Relaxed structures: ZnV2O6

Hydrostatic pressure was applied to ZnV2O6. The atoms and the lattice relaxed at each pressure.

ZnV2O6 (Amm2), relaxed in r2SCAN+D3(BJ) (our DFT code) (doubtful: the result may have an error that comes from the set-up or the analysis):
{"group": "Amm2", "cell": {"a": 5.132, "b": 5.37, "c": 9.578}, "sites": [["O", "2a", 0, 0, 0.8031], ["O", "2b", 0.5, 0, 0.343], ["O", "8f", 0.2432, 0.2238, 0.5677], ["V", "2a", 0, 0, 0.6322], ["V", "2b", 0.5, 0, 0.5071], ["Zn", "2a", 0, 0, 0.0032]]}

ZnV2O6 (Amm2), relaxed in LDA (CP2K) (doubtful: the result may have an error that comes from the set-up or the analysis):
{"group": "Amm2", "cell": {"a": 5.086, "b": 5.308, "c": 9.566}, "sites": [["O", "2a", 0, 0, 0.8034], ["O", "2b", 0.5, 0, 0.343], ["O", "8f", 0.2436, 0.2254, 0.5681], ["V", "2a", 0, 0, 0.6323], ["V", "2b", 0.5, 0, 0.5074], ["Zn", "2a", 0, 0, 0.0007]]}

ZnV2O6 (Amm2), at 2 GPa, relaxed in r2SCAN (our DFT code) (doubtful: the result may have an error that comes from the set-up or the analysis):
{"group": "Amm2", "cell": {"a": 5.115, "b": 5.355, "c": 9.486}, "sites": [["O", "2a", 0, 0, 0.8045], ["O", "2b", 0.5, 0, 0.3401], ["O", "8f", 0.244, 0.2243, 0.5677], ["V", "2a", 0, 0, 0.6324], ["V", "2b", 0.5, 0, 0.5058], ["Zn", "2a", 0, 0, 0.0054]]}

ZnV2O6 (Amm2), at 2 GPa, relaxed in PBEsol (our DFT code) (doubtful: the result may have an error that comes from the set-up or the analysis):
{"group": "Amm2", "cell": {"a": 5.107, "b": 5.33, "c": 9.535}, "sites": [["O", "2a", 0, 0, 0.8036], ["O", "2b", 0.5, 0, 0.3419], ["O", "8f", 0.2442, 0.2255, 0.5681], ["V", "2a", 0, 0, 0.632], ["V", "2b", 0.5, 0, 0.507], ["Zn", "2a", 0, 0, 0.0024]]}

ZnV2O6 (Amm2), at 2 GPa, relaxed in r2SCAN+D3(BJ) (our DFT code) (doubtful: the result may have an error that comes from the set-up or the analysis):
{"group": "Amm2", "cell": {"a": 5.104, "b": 5.35, "c": 9.413}, "sites": [["O", "2a", 0, 0, 0.8056], ["O", "2b", 0.5, 0, 0.3378], ["O", "8f", 0.2446, 0.2244, 0.5678], ["V", "2a", 0, 0, 0.6324], ["V", "2b", 0.5, 0, 0.5049], ["Zn", "2a", 0, 0, 0.0073]]}

ZnV2O6 (Amm2), at 2 GPa, relaxed in OFR2 (VASP) (doubtful: the result may have an error that comes from the set-up or the analysis):
{"group": "Amm2", "cell": {"a": 5.108, "b": 5.345, "c": 9.489}, "sites": [["O", "2a", 0, 0, 0.8052], ["O", "2b", 0.5, 0, 0.3382], ["O", "8f", 0.2451, 0.2255, 0.5682], ["V", "2a", 0, 0, 0.6323], ["V", "2b", 0.5, 0, 0.5056], ["Zn", "2a", 0, 0, 0.0051]]}

ZnV2O6 (Amm2), at 2 GPa, relaxed in LDA (CP2K) (doubtful: the result may have an error that comes from the set-up or the analysis):
{"group": "Amm2", "cell": {"a": 5.059, "b": 5.291, "c": 9.402}, "sites": [["O", "2a", 0, 0, 0.8058], ["O", "2b", 0.5, 0, 0.3377], ["O", "8f", 0.2451, 0.2258, 0.5683], ["V", "2a", 0, 0, 0.6325], ["V", "2b", 0.5, 0, 0.5051], ["Zn", "2a", 0, 0, 0.0048]]}

ZnV2O6 (Amm2), at 4 GPa, relaxed in r2SCAN (our DFT code) (doubtful: the result may have an error that comes from the set-up or the analysis):
{"group": "Amm2", "cell": {"a": 5.09, "b": 5.342, "c": 9.319}, "sites": [["O", "2a", 0, 0, 0.807], ["O", "2b", 0.5, 0, 0.3349], ["O", "8f", 0.2453, 0.2246, 0.5678], ["V", "2a", 0, 0, 0.6326], ["V", "2b", 0.5, 0, 0.5036], ["Zn", "2a", 0, 0, 0.0099]]}

ZnV2O6 (Amm2), at 4 GPa, relaxed in PBEsol (our DFT code) (doubtful: the result may have an error that comes from the set-up or the analysis):
{"group": "Amm2", "cell": {"a": 5.081, "b": 5.313, "c": 9.37}, "sites": [["O", "2a", 0, 0, 0.806], ["O", "2b", 0.5, 0, 0.3366], ["O", "8f", 0.2456, 0.2259, 0.5682], ["V", "2a", 0, 0, 0.6321], ["V", "2b", 0.5, 0, 0.5048], ["Zn", "2a", 0, 0, 0.0067]]}

ZnV2O6 (Amm2), at 4 GPa, relaxed in r2SCAN+D3(BJ) (our DFT code) (doubtful: the result may have an error that comes from the set-up or the analysis):
{"group": "Amm2", "cell": {"a": 5.08, "b": 5.341, "c": 9.234}, "sites": [["O", "2a", 0, 0, 0.8082], ["O", "2b", 0.5, 0, 0.3322], ["O", "8f", 0.2459, 0.2245, 0.5678], ["V", "2a", 0, 0, 0.6325], ["V", "2b", 0.5, 0, 0.5026], ["Zn", "2a", 0, 0, 0.0125]]}

ZnV2O6 (Amm2), at 4 GPa, relaxed in OFR2 (VASP) (doubtful: the result may have an error that comes from the set-up or the analysis):
{"group": "Amm2", "cell": {"a": 5.083, "b": 5.329, "c": 9.32}, "sites": [["O", "2a", 0, 0, 0.8076], ["O", "2b", 0.5, 0, 0.3328], ["O", "8f", 0.2465, 0.2259, 0.5684], ["V", "2a", 0, 0, 0.6323], ["V", "2b", 0.5, 0, 0.5034], ["Zn", "2a", 0, 0, 0.0095]]}

ZnV2O6 (Amm2), at 4 GPa, relaxed in LDA (CP2K) (doubtful: the result may have an error that comes from the set-up or the analysis):
{"group": "Amm2", "cell": {"a": 5.036, "b": 5.289, "c": 9.214}, "sites": [["O", "2a", 0, 0, 0.8086], ["O", "2b", 0.5, 0, 0.3316], ["O", "8f", 0.2466, 0.2256, 0.5683], ["V", "2a", 0, 0, 0.6326], ["V", "2b", 0.5, 0, 0.5025], ["Zn", "2a", 0, 0, 0.0105]]}

ZnV2O6 (Amm2), at 8 GPa, relaxed in r2SCAN (our DFT code) (doubtful: the result may have an error that comes from the set-up or the analysis):
{"group": "Amm2", "cell": {"a": 5.049, "b": 5.347, "c": 8.925}, "sites": [["O", "2a", 0, 0, 0.8132], ["O", "2b", 0.5, 0, 0.3223], ["O", "8f", 0.2476, 0.224, 0.5673], ["V", "2a", 0, 0, 0.6326], ["V", "2b", 0.5, 0, 0.4986], ["Zn", "2a", 0, 0, 0.0234]]}

ZnV2O6 (Amm2), at 8 GPa, relaxed in PBEsol (our DFT code) (doubtful: the result may have an error that comes from the set-up or the analysis):
{"group": "Amm2", "cell": {"a": 5.039, "b": 5.321, "c": 8.965}, "sites": [["O", "2a", 0, 0, 0.8122], ["O", "2b", 0.5, 0, 0.3236], ["O", "8f", 0.2482, 0.2252, 0.5678], ["V", "2a", 0, 0, 0.6321], ["V", "2b", 0.5, 0, 0.4995], ["Zn", "2a", 0, 0, 0.0203]]}

ZnV2O6 (Amm2), at 8 GPa, relaxed in r2SCAN+D3(BJ) (our DFT code) (doubtful: the result may have an error that comes from the set-up or the analysis):
{"group": "Amm2", "cell": {"a": 5.041, "b": 5.357, "c": 8.807}, "sites": [["O", "2a", 0, 0, 0.8151], ["O", "2b", 0.5, 0, 0.3185], ["O", "8f", 0.2481, 0.2235, 0.567], ["V", "2a", 0, 0, 0.6324], ["V", "2b", 0.5, 0, 0.4973], ["Zn", "2a", 0, 0, 0.0281]]}

ZnV2O6 (Amm2), at 8 GPa, relaxed in OFR2 (VASP) (doubtful: the result may have an error that comes from the set-up or the analysis):
{"group": "Amm2", "cell": {"a": 5.044, "b": 5.356, "c": 8.855}, "sites": [["O", "2a", 0, 0, 0.8151], ["O", "2b", 0.5, 0, 0.3179], ["O", "8f", 0.249, 0.2244, 0.5675], ["V", "2a", 0, 0, 0.6321], ["V", "2b", 0.5, 0, 0.4975], ["Zn", "2a", 0, 0, 0.0267]]}

ZnV2O6 (Amm2), at 8 GPa, relaxed in LDA (CP2K) (doubtful: the result may have an error that comes from the set-up or the analysis):
{"group": "Amm2", "cell": {"a": 5.0, "b": 5.329, "c": 8.715}, "sites": [["O", "2a", 0, 0, 0.8168], ["O", "2b", 0.5, 0, 0.3152], ["O", "8f", 0.2492, 0.2237, 0.5673], ["V", "2a", 0, 0, 0.6324], ["V", "2b", 0.5, 0, 0.4961], ["Zn", "2a", 0, 0, 0.0296]]}
